Relaxed structures: CrSb

Films of CrSb with (10-10) faces were cut to different thicknesses. Each has the bulk's composition, and bare surfaces. The in-plane lattice was held at the bulk's, and all atoms relaxed.

The (10-10) surface of CrSb (P63/mmc), 3.5 Å film, spin-polarized, relaxed in PBE (Quantum ESPRESSO):
4
Lattice="4.0215 0 0 0 5.8817 0 0 0 15.3218" pbc="T T F"
Sb 0 4.411 6.652
Cr 2.011 0 7.661
Cr 2.011 2.941 7.661
Sb 0 1.47 8.67

The (10-10) surface of CrSb (P63/mmc), 7.0 Å film, spin-polarized, relaxed in PBE (Quantum ESPRESSO):
8
Lattice="4.0215 0 0 0 5.8817 0 0 0 18.8045" pbc="T T F"
Sb 0 4.411 6.527
Cr 2.011 3.019 7.743
Cr 2.011 5.804 7.743
Sb 0 1.47 8.693
Sb 2.011 4.411 10.111
Cr 0 0.078 11.061
Cr 0 2.863 11.061
Sb 2.011 1.47 12.277

The (10-10) surface of CrSb (P63/mmc), 10.4 Å film, spin-polarized, relaxed in PBE (Quantum ESPRESSO):
12
Lattice="4.0215 0 0 0 5.8817 0 0 0 22.2871" pbc="T T F"
Sb 0 4.411 6.498
Cr 2.011 2.995 7.706
Cr 2.011 5.827 7.706
Sb 0 1.47 8.793
Sb 2.011 4.411 10.027
Cr 0 0 11.144
Cr 0 2.941 11.144
Sb 2.011 1.47 12.26
Sb 0 4.411 13.494
Cr 2.011 0.054 14.581
Cr 2.011 2.886 14.581
Sb 0 1.47 15.789

The (10-10) surface of CrSb (P63/mmc), 13.9 Å film, spin-polarized, relaxed in PBE (Quantum ESPRESSO):
16
Lattice="4.0215 0 0 0 5.8817 0 0 0 25.7698" pbc="T T F"
Sb 0 4.411 6.522
Cr 2.011 3.001 7.73
Cr 2.011 5.821 7.73
Sb 0 1.47 8.788
Sb 2.011 4.411 10.048
Cr 0 0.012 11.147
Cr 0 2.929 11.147
Sb 2.011 1.47 12.311
Sb 0 4.411 13.458
Cr 2.011 2.953 14.622
Cr 2.011 5.87 14.622
Sb 0 1.47 15.721
Sb 2.011 4.411 16.982
Cr 0 0.06 18.04
Cr 0 2.88 18.04
Sb 2.011 1.47 19.248
